Relaxed structures: InGaZnO4

One point defect at a time was put into InGaZnO4: O vacancy (next to 3 In and 1 Zn); Ga vacancy; H interstitial. The perfect cell has 28 atoms. Its lattice was held, and the atoms relaxed.

A neutral H interstitial in InGaZnO4 (R3m), 28-atom cell, relaxed in PBEsol (VASP):
{"group": "R3m", "cell": {"a": 6.635, "c": 25.8}, "sites": [["Ga", "3a", 0, 0, 0.2121], ["Ga", "9b", 0.0008, 0.5004, 0.2029], ["H", "3a", 0, 0, 0.0712], ["In", "3a", 0, 0, 0.9792], ["In", "9b", 0.1679, 0.3359, 0.3237], ["O", "3a", 0, 0, 0.1096], ["O", "3a", 0, 0, 0.2836], ["O", "3a", 0, 0, 0.6967], ["O", "3a", 0, 0, 0.8714], ["O", "9b", 0.0086, 0.5043, 0.6948], ["O", "9b", 0.0122, 0.5061, 0.2776], ["O", "9b", 0.0142, 0.5071, 0.8641], ["O", "9b", 0.1685, 0.337, 0.4601], ["Zn", "3a", 0, 0, 0.772], ["Zn", "9b", 0.1764, 0.3529, 0.1052]]}
